Relaxed structures from a DFT study of C on Si's site in Si2ON2 (Cmc21)

They can include metastable forms and reference structures, such as a clean host or a free molecule. Learned potentials proposed many of the starting structures, and made any amorphous part.

A periodic cell (CN32O16Si31, charge +1, net moment 1 μB), relaxed in HSE06:
80
Lattice="8.8846 -5.5009 0 -8.8846 -5.5009 0 0 -5.5009 -9.712" pbc="T T T"
O 4.409 -12.721 -9.476
O -4.433 -12.617 -9.468
O 0.01 -9.885 -9.458
O -0.209 -15.149 -9.309
N -6.34 -9.129 -9.055
N -1.942 -11.691 -8.955
N 1.954 -11.724 -8.955
N 6.857 -11.691 -8.979
N -6.774 -11.491 -9.041
N -2.476 -8.952 -8.962
N -2.537 -14.42 -8.947
N 2.443 -8.897 -8.943
Si -1.573 -11.836 -7.28
Si 1.568 -11.829 -7.278
Si -6.003 -9.106 -7.285
Si -2.846 -9.084 -7.292
Si 2.849 -9.059 -7.273
Si 6.002 -9.079 -7.261
Si -1.574 -6.321 -7.328
Si 1.592 -6.252 -7.339
O 0.027 -6.616 -7.237
O -4.432 -9.391 -7.078
O 4.423 -9.382 -7.058
O 0.001 -12.14 -7.033
N 2.474 -7.531 -6.552
N -2.493 -13.077 -6.522
N 2.485 -13.088 -6.548
N -6.935 -10.303 -6.522
N -1.954 -10.333 -6.525
N 1.957 -10.325 -6.51
N 6.924 -10.335 -6.534
N -2.452 -7.578 -6.542
Si -1.579 -10.177 -4.856
Si -6.016 -7.405 -4.851
Si -2.861 -7.424 -4.878
Si 2.858 -7.407 -4.863
Si 6.016 -7.423 -4.852
Si -1.579 -4.68 -4.867
Si 1.563 -4.659 -4.852
Si 1.567 -10.171 -4.837
O -4.439 -7.1 -4.658
O -0.005 -9.86 -4.61
O 4.435 -7.119 -4.623
O -0.008 -4.354 -4.629
N -1.937 -11.689 -4.096
N -6.41 -8.91 -4.103
N -2.505 -8.931 -4.111
N 2.467 -8.92 -4.067
N 6.394 -8.935 -4.11
N -1.947 -6.185 -4.11
N 1.949 -6.164 -4.103
N 1.988 -11.639 -4.017
Si -2.891 -9.071 -2.446
Si 2.915 -9.047 -2.409
Si -1.573 -6.337 -2.442
Si 1.556 -6.324 -2.44
Si 7.311 -6.311 -2.424
Si -2.832 -3.583 -2.44
Si 2.855 -3.589 -2.439
Si -7.281 -6.304 -2.335
O -4.462 -9.385 -2.196
O 4.473 -9.378 -2.187
O -0.004 -6.664 -2.2
O 0.021 -11.996 -2.122
N -2.007 -10.325 -1.677
N -6.399 -7.59 -1.658
N -2.506 -7.568 -1.683
N 2.481 -7.567 -1.685
N 6.424 -7.583 -1.677
N -1.931 -4.83 -1.676
N 1.943 -4.827 -1.67
N 2.16 -10.341 -1.4
Si 2.84 -7.474 -0.031
Si -2.859 -7.407 -0.014
C -6.637 -4.788 -0.025
Si -1.559 -4.689 -0.005
Si 1.573 -4.692 0
Si 7.201 -4.686 -0.01
Si -2.886 -1.966 -0.016
Si 2.898 -1.936 -0.019

A periodic cell (CN32O16Si31), relaxed in HSE06:
80
Lattice="8.8846 -5.5009 0 -8.8846 -5.5009 0 0 -5.5009 -9.712" pbc="T T T"
Si 2.801 -12.994 -9.709
Si -2.814 -12.946 -9.708
C -7.244 -10.22 -9.707
Si 1.576 -10.156 -9.706
O 0.236 -15.487 -9.497
O -0.001 -9.857 -9.492
O -4.399 -12.686 -9.439
O 4.389 -12.714 -9.432
N 2.375 -14.577 -9.038
N -2.31 -14.431 -8.96
N -1.944 -11.669 -8.957
N 6.936 -11.67 -8.979
N -6.89 -11.519 -9.021
N -2.486 -8.92 -8.96
N 1.951 -11.683 -8.949
N 2.438 -8.86 -8.944
Si -1.582 -11.815 -7.284
Si 1.575 -11.808 -7.277
Si -6.083 -9.115 -7.332
Si -2.908 -9.08 -7.303
Si 2.883 -9.05 -7.293
Si 6.068 -9.085 -7.315
Si -1.583 -6.342 -7.303
Si 1.561 -6.287 -7.332
O 4.472 -9.367 -7.151
O -4.493 -9.386 -7.122
O -0.001 -6.665 -7.123
O -0.003 -12.082 -7.025
N -2.475 -13.083 -6.531
N 2.455 -13.092 -6.54
N -6.974 -10.32 -6.515
N -2.008 -10.325 -6.524
N 2 -10.316 -6.505
N 6.939 -10.34 -6.526
N -2.508 -7.578 -6.537
N 2.482 -7.544 -6.539
Si -1.596 -10.178 -4.863
Si -6.035 -7.416 -4.852
Si -2.88 -7.426 -4.862
Si 6.002 -7.432 -4.864
Si -1.586 -4.675 -4.853
Si 1.569 -10.169 -4.839
Si 2.841 -7.42 -4.846
Si 1.559 -4.662 -4.843
O -0.015 -9.876 -4.653
O -4.456 -7.105 -4.641
O 4.424 -7.128 -4.634
O -0.015 -4.348 -4.599
N -1.967 -11.686 -4.099
N -6.4 -8.921 -4.087
N -2.496 -8.929 -4.098
N 6.366 -8.938 -4.099
N -1.96 -6.183 -4.102
N 1.945 -6.165 -4.087
N 1.967 -11.648 -4.033
N 2.439 -8.919 -4.044
Si -2.839 -9.082 -2.418
Si 2.819 -9.088 -2.354
Si -1.582 -6.313 -2.431
Si 1.568 -6.305 -2.418
Si 7.311 -6.335 -2.431
Si -2.909 -3.573 -2.427
Si 2.894 -3.568 -2.419
Si -7.316 -6.308 -2.345
O -0.003 -12.175 -2.175
O -4.417 -9.404 -2.181
O 4.404 -9.403 -2.178
O -0.007 -6.604 -2.182
N -1.867 -10.305 -1.678
N -6.356 -7.556 -1.663
N -2.478 -7.569 -1.673
N 2.461 -7.561 -1.663
N 6.349 -7.555 -1.678
N -1.974 -4.81 -1.674
N 1.968 -4.806 -1.66
N 1.939 -10.327 -1.455
Si -1.577 -4.662 -0.006
Si 7.494 -4.694 -0.019
Si -2.9 -1.917 0
Si 2.893 -1.861 -0.003

A periodic cell (CN32O16Si31, charge -1, net moment 1 μB), relaxed in HSE06:
80
Lattice="8.8846 -5.5009 0 -8.8846 -5.5009 0 0 -5.5009 -9.712" pbc="T T T"
Si 1.541 -10.152 -9.701
Si 2.901 -12.903 -9.65
O 4.468 -12.367 -9.564
O 0.183 -15.529 -9.526
O -4.418 -12.699 -9.459
O -0.047 -9.824 -9.505
N -6.968 -11.625 -9.074
N -2.337 -14.449 -8.968
N -1.958 -11.678 -8.957
N 6.992 -11.709 -8.974
N -2.571 -8.921 -8.955
N 2.445 -8.892 -8.951
N 2.722 -14.35 -8.931
N 1.937 -11.628 -8.93
Si 1.595 -6.238 -7.351
Si -1.565 -11.828 -7.287
Si 1.592 -11.81 -7.264
Si -2.897 -9.074 -7.266
Si 6.047 -9.094 -7.316
Si -5.978 -9.022 -7.33
Si 2.86 -9.047 -7.292
Si -1.546 -6.334 -7.296
O 4.455 -9.368 -7.141
O 0.032 -6.604 -7.074
O 0.005 -12.117 -7.029
O -4.428 -9.37 -6.865
N -2.486 -13.089 -6.541
N 2.488 -13.04 -6.482
N -6.919 -10.277 -6.541
N -1.948 -10.323 -6.542
N 1.969 -10.291 -6.494
N 6.927 -10.339 -6.526
N -2.454 -7.572 -6.525
N 2.484 -7.529 -6.547
Si -1.59 -10.199 -4.868
Si 5.975 -7.452 -4.877
Si -2.856 -7.433 -4.858
Si -1.577 -4.676 -4.854
Si 1.579 -4.658 -4.877
Si 1.575 -10.174 -4.822
Si -6.002 -7.418 -4.839
Si 2.812 -7.434 -4.837
O -0.017 -9.925 -4.614
O 4.403 -7.159 -4.636
O -4.421 -7.111 -4.598
O -0.005 -4.338 -4.633
N -2.014 -11.696 -4.119
N 1.981 -11.67 -4.067
N 6.346 -8.956 -4.102
N -6.386 -8.931 -4.09
N -2.476 -8.94 -4.098
N -1.94 -6.188 -4.099
N 1.932 -6.162 -4.089
N 2.406 -8.915 -4.006
Si 7.289 -6.386 -2.464
Si -2.843 -9.111 -2.428
Si -7.356 -6.383 -2.426
Si -1.585 -6.325 -2.424
Si 1.571 -6.317 -2.407
Si -2.956 -3.602 -2.428
Si 2.886 -3.597 -2.427
Si 2.757 -9.096 -2.276
O 8.846 -6.802 -2.309
O -4.419 -9.428 -2.19
O 4.359 -9.433 -2.175
O -0.014 -6.605 -2.176
N -1.89 -10.356 -1.692
N -6.369 -7.587 -1.686
N -2.476 -7.598 -1.676
N 6.349 -7.598 -1.687
N -2.02 -4.836 -1.667
N 1.941 -4.806 -1.659
N 1.806 -10.417 -1.568
N 2.465 -7.542 -1.627
C -7.629 -5.23 -0.282
Si -2.83 -7.455 -0.002
Si -1.625 -4.654 -0.001
Si 7.434 -4.728 -0.028
Si -2.907 -1.89 -0.013
Si 2.874 -1.913 -0.024

A periodic cell (CN32O16Si31, charge -2), relaxed in HSE06:
80
Lattice="8.8846 -5.5009 0 -8.8846 -5.5009 0 0 -5.5009 -9.712" pbc="T T T"
Si 1.543 -10.147 -9.684
Si 2.898 -7.434 -9.702
O 0.191 -15.651 -9.582
Si 2.893 -12.888 -9.634
O 4.462 -12.35 -9.545
O -0.049 -9.809 -9.495
O -4.381 -12.756 -9.438
N -6.874 -11.62 -9.055
N -2.299 -14.469 -8.978
N -1.942 -11.682 -8.971
N 6.971 -11.72 -8.975
N -2.585 -8.925 -8.966
N 2.716 -14.317 -8.897
N 1.921 -11.624 -8.907
N 2.462 -8.92 -8.922
Si 1.62 -6.218 -7.381
Si -1.563 -11.821 -7.296
Si -2.902 -9.062 -7.272
Si 2.856 -9.058 -7.261
Si 6.054 -9.099 -7.333
Si -5.986 -9.001 -7.303
Si -1.534 -6.331 -7.308
Si 1.595 -11.806 -7.233
O 4.463 -9.371 -7.132
O 0.046 -6.585 -7.102
O 0.001 -12.11 -7.018
O -4.425 -9.353 -6.853
N -2.491 -13.085 -6.564
N -1.948 -10.312 -6.561
N -6.907 -10.272 -6.525
N 6.935 -10.336 -6.533
N -2.448 -7.563 -6.528
N 2.477 -7.527 -6.546
N 2.474 -13.033 -6.435
N 1.973 -10.298 -6.448
Si -1.601 -10.187 -4.881
Si -2.873 -7.421 -4.863
Si 5.957 -7.447 -4.902
Si -1.568 -4.67 -4.863
Si 1.593 -4.647 -4.867
Si 1.574 -10.207 -4.756
Si -6.043 -7.38 -4.773
Si 2.791 -7.433 -4.843
O 4.387 -7.178 -4.658
O -0.032 -9.924 -4.615
O -4.432 -7.097 -4.595
O 0.001 -4.342 -4.636
N -2.09 -11.664 -4.148
N -6.381 -8.929 -4.067
N -2.486 -8.926 -4.108
N 6.366 -8.941 -4.118
N -1.94 -6.18 -4.104
N 1.94 -6.149 -4.08
N 1.955 -11.673 -3.974
N 2.393 -8.893 -4.005
O 8.781 -6.892 -2.529
Si 7.262 -6.396 -2.509
Si -2.845 -9.115 -2.437
Si -1.574 -6.324 -2.432
Si 1.588 -6.301 -2.398
Si -2.937 -3.591 -2.444
Si 2.879 -3.57 -2.402
Si 2.785 -9.056 -2.286
O -4.419 -9.427 -2.185
O 4.387 -9.408 -2.211
O -0.002 -6.603 -2.181
Si -7.467 -6.338 -2.209
N -1.895 -10.371 -1.715
N -2.459 -7.602 -1.683
N 6.329 -7.589 -1.692
N -2.004 -4.83 -1.677
N 1.885 -10.315 -1.596
N -6.363 -7.588 -1.645
N 2.507 -7.498 -1.624
N 1.936 -4.793 -1.643
C -7.71 -5.491 -0.464
Si 7.459 -4.763 -0.052
Si -2.802 -7.477 -0.006
Si -1.622 -4.65 -0.007
Si -2.923 -1.888 -0.02

A periodic cell (CN32O16Si31, charge +1, net moment 1 μB), relaxed in HSE06:
80
Lattice="8.8846 -5.5009 0 -8.8846 -5.5009 0 0 -5.5009 -9.712" pbc="T T T"
Si -2.789 -12.935 -9.708
O 0.23 -15.572 -9.466
O 0.002 -9.847 -9.482
O -4.389 -12.659 -9.422
O 4.388 -12.729 -9.425
N 2.353 -14.595 -9.044
N -2.305 -14.425 -8.958
N -1.934 -11.662 -8.953
N 1.944 -11.696 -8.954
N 6.916 -11.668 -8.98
N -6.847 -11.498 -9.017
N -2.484 -8.919 -8.959
N 2.446 -8.87 -8.948
Si -1.582 -11.81 -7.277
Si 1.569 -11.81 -7.277
Si -6.089 -9.106 -7.314
Si -2.909 -9.081 -7.304
Si 2.895 -9.063 -7.287
Si 6.078 -9.083 -7.308
Si -1.597 -6.344 -7.308
Si 1.555 -6.301 -7.258
O 4.48 -9.372 -7.157
O 0.002 -6.688 -7.19
O -4.504 -9.389 -7.149
O -0.004 -12.081 -7.021
N -2.475 -13.08 -6.53
N 2.448 -13.094 -6.538
N -6.978 -10.319 -6.507
N -2.015 -10.322 -6.521
N 1.998 -10.316 -6.512
N 6.958 -10.34 -6.53
N -2.512 -7.578 -6.538
N 2.499 -7.546 -6.535
Si -1.597 -10.171 -4.861
Si -6.034 -7.406 -4.85
Si -2.882 -7.422 -4.861
Si 6.009 -7.429 -4.862
Si 1.563 -10.163 -4.845
Si 2.858 -7.419 -4.832
Si -1.588 -4.673 -4.849
Si 1.553 -4.657 -4.826
O -0.016 -9.86 -4.657
O -4.459 -7.096 -4.644
O 4.433 -7.115 -4.626
O -0.017 -4.344 -4.595
N -1.958 -11.683 -4.102
N -6.395 -8.916 -4.091
N -2.506 -8.926 -4.096
N 2.449 -8.921 -4.051
N 6.361 -8.938 -4.102
N -1.958 -6.183 -4.103
N 1.941 -6.168 -4.091
N 1.96 -11.644 -4.035
Si -2.843 -9.075 -2.419
Si 2.831 -9.086 -2.368
Si -7.333 -6.305 -2.36
Si -1.582 -6.309 -2.433
Si 1.559 -6.313 -2.423
Si 7.305 -6.338 -2.435
Si -2.906 -3.577 -2.429
Si 2.892 -3.579 -2.429
O -0.009 -12.179 -2.158
O -4.422 -9.392 -2.164
O 4.406 -9.415 -2.167
O -0.01 -6.617 -2.178
N -1.87 -10.303 -1.684
N -6.367 -7.554 -1.666
N -2.484 -7.563 -1.672
N 2.465 -7.564 -1.667
N 6.34 -7.554 -1.682
N -1.965 -4.806 -1.674
N 1.966 -4.811 -1.665
N 1.919 -10.313 -1.47
Si 2.814 -7.477 -0.011
C -7.272 -4.683 -0.028
Si -1.573 -4.657 -0.007
Si 1.566 -4.669 -0.003
Si 7.454 -4.703 -0.027
Si -2.9 -1.926 -0.006
Si 2.947 -1.931 -0.036

A periodic cell (CN32O16Si31, charge +2), relaxed in HSE06:
80
Lattice="8.8846 -5.5009 0 -8.8846 -5.5009 0 0 -5.5009 -9.712" pbc="T T T"
O -4.452 -12.611 -9.477
O 4.446 -12.559 -9.482
O -0.03 -9.831 -9.495
O 1.357 -14.944 -9.284
N -6.899 -11.625 -9.131
N -1.94 -11.701 -8.956
N 6.88 -11.71 -8.97
N 2.448 -8.916 -8.958
N -2.526 -14.415 -8.937
N 2.628 -14.355 -8.895
N 1.931 -11.651 -8.939
N -2.524 -8.969 -8.95
Si -1.565 -11.841 -7.278
Si 1.565 -11.81 -7.261
Si -2.844 -9.088 -7.264
Si 2.825 -9.06 -7.281
Si -1.586 -6.312 -7.286
Si 1.58 -6.258 -7.339
Si 5.976 -9.065 -7.233
Si -5.969 -9.033 -7.19
O 0.009 -6.58 -7.24
O 4.403 -9.385 -7.066
O 0.001 -12.177 -7.039
O -4.413 -9.371 -6.972
N -6.933 -10.293 -6.55
N 2.457 -7.528 -6.562
N -2.512 -13.066 -6.52
N 2.507 -13.027 -6.488
N -1.928 -10.334 -6.529
N 1.917 -10.296 -6.505
N 6.91 -10.32 -6.533
N -2.454 -7.572 -6.534
Si -1.582 -10.194 -4.857
Si -2.86 -7.415 -4.87
Si 2.821 -7.419 -4.857
Si 5.971 -7.429 -4.851
Si -1.588 -4.666 -4.856
Si 1.548 -4.666 -4.869
Si 1.548 -10.175 -4.832
Si -5.997 -7.407 -4.826
O -0.021 -9.894 -4.564
O -4.425 -7.099 -4.596
O 4.397 -7.123 -4.626
O -0.018 -4.323 -4.648
N -1.985 -11.694 -4.094
N 1.965 -11.669 -4.059
N -6.389 -8.942 -4.121
N -2.496 -8.932 -4.126
N 6.343 -8.946 -4.105
N -1.938 -6.181 -4.113
N 1.905 -6.177 -4.107
N 2.428 -8.923 -4.047
Si -2.906 -9.057 -2.487
Si 2.863 -3.655 -2.465
Si 2.832 -9.079 -2.377
Si -7.323 -6.428 -2.431
Si 7.291 -6.379 -2.445
Si -1.591 -6.337 -2.442
Si 1.527 -6.347 -2.437
Si -2.917 -3.617 -2.44
O -0.017 -12.139 -2.173
O -4.448 -9.45 -2.19
O 4.392 -9.428 -2.155
O -0.033 -6.671 -2.173
N -2.004 -10.338 -1.693
N -6.393 -7.653 -1.707
N -2.523 -7.584 -1.687
N 6.369 -7.609 -1.678
N 1.934 -4.856 -1.673
N -1.993 -4.846 -1.674
N 2.445 -7.584 -1.646
N 2.002 -10.473 -1.518
C -7.073 -5.048 -0.188
Si 6.766 -4.771 -0.052
Si 2.905 -2.002 -0.074
Si -2.875 -7.387 -0.024
Si 2.871 -7.34 -0.01
Si -1.589 -4.692 -0.012
Si 1.532 -4.668 -0.011
Si -2.903 -2.006 -0.018

A periodic cell (CN32O16Si31, charge +2), relaxed in DD-RSH-CAM:
80
Lattice="8.8846 -5.5009 0 -8.8846 -5.5009 0 0 -5.5009 -9.712" pbc="T T T"
O -4.461 -12.667 -9.528
O 4.449 -12.612 -9.529
O -0.026 -9.913 -9.52
O 1.413 -14.968 -9.28
N -6.873 -11.631 -9.126
N 6.833 -11.704 -8.956
N -2.539 -14.415 -8.926
N 2.633 -14.358 -8.886
N -1.982 -11.699 -8.942
N 1.967 -11.654 -8.925
N -2.486 -8.963 -8.934
N 2.419 -8.919 -8.947
Si -1.571 -11.832 -7.275
Si 1.567 -11.805 -7.257
Si -2.831 -9.076 -7.256
Si 2.815 -9.052 -7.277
O 0.004 -6.497 -7.278
Si -1.59 -6.297 -7.287
Si 1.579 -6.25 -7.338
Si 5.966 -9.054 -7.223
Si -5.96 -9.025 -7.187
O -0.001 -12.114 -7.078
O 4.394 -9.318 -7.078
O -4.401 -9.297 -6.993
N -2.482 -13.072 -6.508
N 2.472 -13.04 -6.477
N -6.891 -10.303 -6.543
N -1.96 -10.342 -6.513
N 1.948 -10.306 -6.493
N 6.87 -10.325 -6.52
N -2.41 -7.575 -6.519
N 2.418 -7.535 -6.549
Si -1.585 -10.201 -4.851
Si -2.856 -7.425 -4.868
Si 2.822 -7.429 -4.853
Si -1.595 -4.675 -4.854
Si 1.554 -4.679 -4.873
Si 1.551 -10.189 -4.827
Si -6.005 -7.421 -4.824
Si 5.98 -7.436 -4.847
O 4.401 -7.19 -4.664
O -0.018 -4.405 -4.692
O -0.019 -9.954 -4.605
O -4.428 -7.172 -4.637
N -2.017 -11.685 -4.079
N -6.428 -8.94 -4.109
N -2.463 -8.926 -4.108
N 6.384 -8.935 -4.089
N -1.983 -6.172 -4.098
N 1.943 -6.172 -4.095
N 1.993 -11.668 -4.046
N 2.405 -8.925 -4.041
Si -2.909 -9.045 -2.481
Si 2.848 -3.642 -2.463
Si 2.839 -9.072 -2.38
Si -7.325 -6.411 -2.424
Si 7.284 -6.362 -2.437
Si -1.594 -6.325 -2.44
Si 1.534 -6.343 -2.433
Si -2.902 -3.605 -2.434
O -0.02 -12.044 -2.197
O -4.46 -9.369 -2.226
O 4.403 -9.357 -2.188
O -0.031 -6.608 -2.216
N -2.067 -10.348 -1.675
N -6.449 -7.663 -1.692
N -2.491 -7.587 -1.677
N 6.412 -7.614 -1.662
N -2.018 -4.851 -1.658
N 1.968 -4.868 -1.661
N 2.414 -7.598 -1.634
N 2.053 -10.48 -1.507
C -7.029 -5.055 -0.178
Si 2.89 -2.02 -0.074
Si -2.885 -7.396 -0.026
Si 2.877 -7.353 -0.011
Si 6.721 -4.773 -0.039
Si -1.592 -4.706 -0.006
Si 1.539 -4.689 -0.009
Si -2.894 -2.019 -0.014

A periodic cell (CN32O16Si31, charge +1, net moment 1 μB), relaxed in DD-RSH-CAM:
80
Lattice="8.8846 -5.5009 0 -8.8846 -5.5009 0 0 -5.5009 -9.712" pbc="T T T"
Si 1.581 -10.208 -9.708
O 4.422 -12.774 -9.525
O -4.445 -12.648 -9.525
O 0.014 -9.961 -9.493
O -0.211 -15.246 -9.361
N 6.816 -11.681 -8.958
N -6.748 -11.489 -9.036
N -6.333 -9.139 -9.047
N -2.555 -14.415 -8.933
N -1.979 -11.688 -8.942
N 1.995 -11.728 -8.943
N -2.434 -8.943 -8.945
N 2.42 -8.895 -8.93
Si -1.575 -11.828 -7.278
Si 1.574 -11.826 -7.277
Si -5.988 -9.102 -7.28
Si -2.83 -9.074 -7.283
Si 2.84 -9.051 -7.265
Si 5.988 -9.06 -7.257
O 0.024 -6.536 -7.263
Si -1.578 -6.305 -7.319
Si 1.594 -6.238 -7.337
O 0.002 -12.087 -7.08
O -4.417 -9.323 -7.099
O 4.411 -9.312 -7.053
N -2.462 -13.077 -6.506
N 2.458 -13.098 -6.537
N -6.888 -10.312 -6.511
N -1.975 -10.339 -6.51
N 1.981 -10.335 -6.499
N 6.886 -10.332 -6.527
N -2.411 -7.582 -6.526
N 2.431 -7.537 -6.54
Si -1.576 -10.185 -4.851
Si -2.857 -7.433 -4.874
Si 2.854 -7.419 -4.86
Si -1.584 -4.689 -4.868
Si 1.568 -4.674 -4.854
Si 1.573 -10.183 -4.833
Si -6.02 -7.421 -4.846
Si 6.02 -7.431 -4.845
O -4.44 -7.176 -4.689
O 4.434 -7.186 -4.657
O -0.006 -4.432 -4.681
O 0 -9.926 -4.64
N -1.971 -11.678 -4.078
N -6.453 -8.907 -4.09
N -2.466 -8.924 -4.096
N 2.44 -8.92 -4.051
N 6.438 -8.927 -4.095
N -1.988 -6.176 -4.096
N 1.985 -6.16 -4.089
N 2.021 -11.637 -4.005
Si -2.896 -9.053 -2.446
Si 2.92 -9.039 -2.403
Si -1.577 -6.325 -2.438
Si 1.563 -6.317 -2.437
Si 7.305 -6.294 -2.413
Si -2.82 -3.571 -2.435
Si 2.841 -3.577 -2.437
Si -7.28 -6.292 -2.33
O 0.02 -11.906 -2.154
O -4.471 -9.302 -2.241
O 4.482 -9.307 -2.224
O -0.002 -6.596 -2.237
N -2.074 -10.332 -1.659
N -2.469 -7.575 -1.667
N 2.448 -7.578 -1.672
N 6.47 -7.591 -1.659
N -1.965 -4.837 -1.66
N 1.98 -4.837 -1.656
N -6.452 -7.6 -1.643
N 2.204 -10.348 -1.385
Si 2.853 -7.487 -0.033
Si -2.87 -7.418 -0.009
C -6.603 -4.796 -0.017
Si -1.562 -4.703 0.001
Si 7.135 -4.688 0
Si -2.874 -1.976 -0.012
Si 2.889 -1.944 -0.02

A periodic cell (CN32O16Si31), relaxed in DD-RSH-CAM:
80
Lattice="8.8846 -5.5009 0 -8.8846 -5.5009 0 0 -5.5009 -9.712" pbc="T T T"
Si -2.816 -12.953 -9.705
Si 2.802 -13.003 -9.709
C -7.241 -10.229 -9.705
Si 1.582 -10.168 -9.702
Si -2.891 -7.425 -9.706
O 0.236 -15.55 -9.531
O 4.394 -12.775 -9.473
O -4.405 -12.75 -9.479
O 0 -9.93 -9.528
N 2.342 -14.571 -9.025
N 6.913 -11.66 -8.966
N -6.865 -11.514 -9.009
N -2.293 -14.423 -8.944
N -1.983 -11.663 -8.942
N 1.984 -11.682 -8.935
N -2.451 -8.912 -8.944
N 2.411 -8.859 -8.932
Si -1.587 -11.806 -7.28
Si 1.578 -11.8 -7.274
Si -6.085 -9.109 -7.329
Si -2.903 -9.072 -7.298
Si 6.068 -9.075 -7.307
Si 2.879 -9.044 -7.289
Si -1.589 -6.331 -7.297
Si 1.565 -6.277 -7.327
O -4.492 -9.316 -7.157
O 4.471 -9.299 -7.179
O -0.003 -6.59 -7.154
O -0.004 -12.011 -7.064
N -2.442 -13.087 -6.515
N 2.421 -13.099 -6.529
N -6.934 -10.329 -6.502
N -2.04 -10.332 -6.509
N 2.03 -10.323 -6.492
N 6.902 -10.345 -6.511
N -2.475 -7.585 -6.523
N 2.452 -7.552 -6.528
Si -1.598 -10.187 -4.859
Si -2.876 -7.435 -4.858
Si 6.007 -7.441 -4.859
Si 1.574 -10.18 -4.836
Si -6.039 -7.428 -4.849
Si 2.837 -7.43 -4.843
Si -1.591 -4.684 -4.848
Si 1.565 -4.674 -4.841
O -0.014 -9.949 -4.689
O -4.457 -7.179 -4.677
O 4.424 -7.201 -4.671
O -0.014 -4.422 -4.637
N -2.001 -11.678 -4.084
N -6.434 -8.916 -4.074
N -2.459 -8.921 -4.083
N 6.402 -8.93 -4.082
N -1.997 -6.176 -4.087
N 1.981 -6.16 -4.074
N 2 -11.644 -4.022
N 2.407 -8.915 -4.032
Si -2.833 -9.071 -2.413
Si 2.816 -9.077 -2.351
Si -1.587 -6.303 -2.427
Si 1.572 -6.297 -2.416
Si 7.306 -6.322 -2.426
Si -2.903 -3.565 -2.421
Si 2.888 -3.56 -2.416
Si -7.311 -6.3 -2.342
O -0.003 -12.101 -2.212
O -4.416 -9.333 -2.219
O 4.404 -9.332 -2.214
O -0.007 -6.533 -2.221
N -1.897 -10.308 -1.658
N -2.442 -7.575 -1.658
N 6.384 -7.562 -1.663
N -2.007 -4.817 -1.657
N -6.392 -7.565 -1.649
N 2.424 -7.568 -1.649
N 2.002 -4.814 -1.646
N 1.969 -10.331 -1.444
Si -1.581 -4.672 0.001
Si 7.491 -4.694 -0.009
Si 2.885 -1.871 0

A periodic cell (CN32O16Si31, charge -1, net moment 1 μB), relaxed in DD-RSH-CAM:
80
Lattice="8.8846 -5.5009 0 -8.8846 -5.5009 0 0 -5.5009 -9.712" pbc="T T T"
Si -2.831 -12.965 -9.711
Si -1.622 -10.172 -9.711
Si 1.55 -10.158 -9.697
O 0.168 -15.6 -9.575
Si 2.894 -12.907 -9.646
O 4.471 -12.443 -9.591
O -4.42 -12.747 -9.5
O -0.042 -9.891 -9.536
N -6.954 -11.629 -9.073
N -2.327 -14.453 -8.959
N 6.96 -11.7 -8.956
N 2.667 -14.319 -8.892
N -1.988 -11.68 -8.943
N 1.98 -11.611 -8.915
N -2.528 -8.92 -8.943
N 2.421 -8.886 -8.939
Si 1.595 -6.22 -7.353
Si -1.565 -11.822 -7.283
Si 1.598 -11.799 -7.262
Si -2.882 -9.064 -7.262
Si 6.045 -9.085 -7.311
Si -5.981 -9.003 -7.31
Si 2.857 -9.036 -7.288
Si -1.551 -6.322 -7.287
O 4.453 -9.305 -7.164
O 0.009 -12.055 -7.07
O 0.028 -6.529 -7.104
O -4.418 -9.302 -6.897
N -2.451 -13.095 -6.526
N 2.458 -13.036 -6.46
N -6.881 -10.283 -6.522
N -1.976 -10.332 -6.527
N 1.998 -10.292 -6.48
N 6.89 -10.343 -6.514
N -2.416 -7.579 -6.509
N 2.452 -7.529 -6.542
Si -1.589 -10.21 -4.864
Si 5.98 -7.462 -4.872
Si -2.85 -7.442 -4.854
Si -1.583 -4.686 -4.852
Si 1.584 -4.669 -4.871
Si 1.579 -10.184 -4.816
Si -6.005 -7.425 -4.83
Si 2.812 -7.441 -4.839
O 4.404 -7.226 -4.674
O -0.006 -4.407 -4.666
O -0.014 -9.991 -4.646
O -4.42 -7.176 -4.627
N -2.046 -11.692 -4.105
N 2.014 -11.665 -4.053
N -6.418 -8.926 -4.075
N -2.44 -8.936 -4.088
N 6.381 -8.95 -4.085
N -1.976 -6.18 -4.084
N 1.97 -6.159 -4.075
N 2.38 -8.91 -4.003
Si 7.283 -6.377 -2.461
Si -2.841 -9.098 -2.429
Si -7.352 -6.371 -2.423
Si -1.589 -6.317 -2.421
Si 1.575 -6.31 -2.403
Si -2.951 -3.593 -2.421
Si 2.882 -3.588 -2.424
O -0.04 -12.229 -2.338
Si 2.753 -9.086 -2.28
O -4.419 -9.365 -2.227
O 4.358 -9.366 -2.196
O -0.014 -6.54 -2.216
N -1.928 -10.361 -1.681
N -6.405 -7.596 -1.675
N -2.444 -7.603 -1.663
N 6.389 -7.607 -1.672
N -2.048 -4.844 -1.654
N 1.834 -10.421 -1.564
N 2.427 -7.55 -1.613
N 1.976 -4.814 -1.646
C -7.636 -5.267 -0.301
Si 7.419 -4.741 -0.03
Si -2.895 -1.905 -0.009
Si 2.87 -1.923 -0.023
